Computed properties of HfTaPtSe6 (P3m1)

This crystal was modelled from HfZrSnSe6 (P3m1; itself made from ZrSe2 by substitution) by replacing Sn by Pt, then replacing Zr by Ta.

How was it computed?
We optimised the atoms and lattice with plane-wave r2SCAN+rVV10 in our DFT code, keeping the symmetry. We then ran the hybrid HSE06 (VASP) on the result. For comparison we relaxed it with rVV10 (our DFT code).

Computing times, on virtual CPUs of a shared AMD EPYC server
Method | k-points | One run
r2SCAN+rVV10 (our DFT code) | 10×10×2 | 84 s on 1 CPU
r2SCAN+rVV10 (VASP) | 10×10×2 | not given
rVV10 (our DFT code) | 10×10×2 | 53 s on 1 CPU
r2SCAN (our DFT code) | 10×10×2 | 58 s on 1 CPU
mBEEF (VASP) | 10×10×2 | not given
HSE06 (VASP) | 10×10×2 | not given
One run is the wall time to compute the 9-atom cell from scratch, at fixed geometry with those k-points, plus any analysis of its bands, orbitals and charges, which differs between methods. HSE06 (VASP) takes its exact exchange from every second k-point along each axis.

HSE06 tends to make a metal's bands too wide and its moments too large, so a GGA is often nearer to measurement. The density of states is a broadened average over interpolated bands, and can be 20% or more from the value at the Fermi level itself.

Where are the atoms?
data_HfTaPtSe6
_symmetry_space_group_name_H-M 'P3m1'
_symmetry_Int_Tables_number 156
_cell_length_a 3.651
_cell_length_b 3.651
_cell_length_c 18.054
_cell_angle_alpha 90
_cell_angle_beta 90
_cell_angle_gamma 120
loop_
_atom_site_label
_atom_site_fract_x
_atom_site_fract_y
_atom_site_fract_z
Se1 0.6667 0.3333 0.2576
Se2 0.3333 0.6667 0.0927
Se3 0.6667 0.3333 0.5733
Se4 0.3333 0.6667 0.4061
Se5 0.6667 0.3333 0.9195
Se6 0.3333 0.6667 0.7509
Ta1 0 0 0.0061
Pt1 0 0 0.3318
Hf1 0 0 0.6621

What does the calculation predict?
Property | Method and value
Formation energy (eV/atom) | r2SCAN+rVV10 gives −0.941, rVV10 gives −0.756
Volume per atom (Å³) | r2SCAN+rVV10 gives 23.16, rVV10 gives 23.84
Density of states at E_F (states/eV per atom) | r2SCAN+rVV10 gives 0.28, HSE06 gives 0.21, rVV10 gives 0.31

It has no band gap in r2SCAN+rVV10, and the states at the Fermi level are mainly Ta d. It has none in HSE06 either.